Relaxed structures: YbPdBi

Films of YbPdBi with (110) faces were cut to different thicknesses. Each has the bulk's composition, and bare surfaces. The in-plane lattice was held at the bulk's, and all atoms relaxed.

YbPdBi (F-43m), relaxed in r2SCAN+SOC:
{"group": "F-43m", "cell": {"a": 6.693}, "sites": [["Bi", "4b", 0, 0, 0.5], ["Pd", "4c", 0.25, 0.25, 0.25], ["Yb", "4a", 0, 0, 0]]}

The (110) surface of YbPdBi (F-43m), 4.7 Å film, relaxed in r2SCAN:
6
Lattice="6.7028 0 0 0 4.7396 0 0 0 15.3497" pbc="T T F"
Yb 3.352 2.37 6.499
Bi 6.661 2.37 6.475
Pd 5.068 0 6.714
Pd 1.717 2.37 8.636
Yb 0.001 0 8.851
Bi 3.31 0 8.874

The (110) surface of YbPdBi (F-43m), 4.7 Å film, relaxed in PBEsol:
6
Lattice="6.6459 0 0 0 4.6994 0 0 0 15.3497" pbc="T T F"
Yb 3.32 2.35 6.477
Bi 6.595 2.35 6.506
Pd 5.038 0 6.717
Pd 1.715 2.35 8.633
Bi 3.272 0 8.844
Yb 6.643 0 8.873

The (110) surface of YbPdBi (F-43m), 7.0 Å film, relaxed in r2SCAN:
9
Lattice="6.7028 0 0 0 4.7396 0 0 0 17.6994" pbc="T T F"
Bi 6.674 2.37 6.393
Yb 3.34 2.37 6.518
Pd 5.097 0 6.615
Bi 3.319 0 8.85
Yb 6.695 0 8.85
Pd 1.657 2.37 8.85
Pd 5.097 0 11.084
Yb 3.34 2.37 11.181
Bi 6.674 2.37 11.306

The (110) surface of YbPdBi (F-43m), 7.0 Å film, relaxed in PBEsol:
9
Lattice="6.6459 0 0 0 4.6994 0 0 0 17.6994" pbc="T T F"
Bi 6.607 2.35 6.437
Yb 3.302 2.35 6.504
Pd 5.055 0 6.621
Bi 3.306 0 8.85
Yb 6.644 0 8.85
Pd 1.66 2.35 8.85
Pd 5.055 0 11.079
Yb 3.302 2.35 11.196
Bi 6.607 2.35 11.262

The (110) surface of YbPdBi (F-43m), 9.4 Å film, relaxed in r2SCAN:
12
Lattice="6.7028 0 0 0 4.7396 0 0 0 20.0491" pbc="T T F"
Bi 6.657 2.37 6.406
Yb 3.337 2.37 6.519
Pd 5.11 0 6.639
Bi 3.35 0 8.833
Pd 1.65 2.37 8.78
Yb 0.004 0 8.87
Yb 3.355 2.37 11.179
Bi 6.701 2.37 11.216
Pd 5.001 0 11.269
Pd 1.759 2.37 13.41
Yb 6.688 0 13.53
Bi 3.306 0 13.643

The (110) surface of YbPdBi (F-43m), 9.4 Å film, relaxed in PBEsol:
12
Lattice="6.6459 0 0 0 4.6994 0 0 0 20.0491" pbc="T T F"
Yb 3.301 2.35 6.522
Bi 6.593 2.35 6.455
Pd 5.063 0 6.656
Bi 3.326 0 8.846
Pd 1.648 2.35 8.791
Yb 0.007 0 8.877
Bi 0.003 2.35 11.203
Yb 3.33 2.35 11.172
Pd 4.971 0 11.258
Pd 1.74 2.35 13.393
Yb 6.624 0 13.527
Bi 3.27 0 13.594

The (110) surface of YbPdBi (F-43m), 11.7 Å film, relaxed in r2SCAN:
15
Lattice="6.7028 0 0 0 4.7396 0 0 0 22.3988" pbc="T T F"
Bi 6.656 2.37 6.386
Yb 3.344 2.37 6.508
Pd 5.124 0 6.615
Bi 3.346 0 8.826
Pd 1.659 2.37 8.783
Yb 0.006 0 8.859
Pd 4.989 0 11.199
Bi 0.005 2.37 11.199
Yb 3.332 2.37 11.199
Yb 0.006 0 13.54
Bi 3.346 0 13.572
Pd 1.659 2.37 13.615
Pd 5.124 0 15.784
Yb 3.344 2.37 15.891
Bi 6.656 2.37 16.012

The (110) surface of YbPdBi (F-43m), 11.7 Å film, relaxed in PBEsol:
15
Lattice="6.6459 0 0 0 4.6994 0 0 0 22.3988" pbc="T T F"
Bi 6.589 2.35 6.448
Yb 3.305 2.35 6.517
Pd 5.075 0 6.64
Bi 3.321 0 8.845
Pd 1.655 2.35 8.805
Yb 0.007 0 8.875
Pd 4.958 0 11.199
Bi 0.011 2.35 11.199
Yb 3.309 2.35 11.199
Yb 0.007 0 13.524
Bi 3.321 0 13.554
Pd 1.655 2.35 13.594
Pd 5.075 0 15.759
Yb 3.305 2.35 15.882
Bi 6.589 2.35 15.951

The (110) surface of YbPdBi (F-43m), 11.7 Å film, relaxed in r2SCAN+SOC:
15
Lattice="6.6927 0 0 0 4.7325 0 0 0 22.3988" pbc="T T F"
Bi 0.008 2.366 6.339
Pd 5.096 0 6.616
Yb 3.373 2.366 6.557
Bi 3.319 0 8.84
Yb 6.678 0 8.845
Pd 1.646 2.366 8.801
Pd 4.98 0 11.199
Yb 3.317 2.366 11.199
Bi 6.678 2.366 11.199
Bi 3.319 0 13.559
Yb 6.678 0 13.554
Pd 1.646 2.366 13.598
Pd 5.096 0 15.783
Yb 3.373 2.366 15.842
Bi 0.008 2.366 16.06
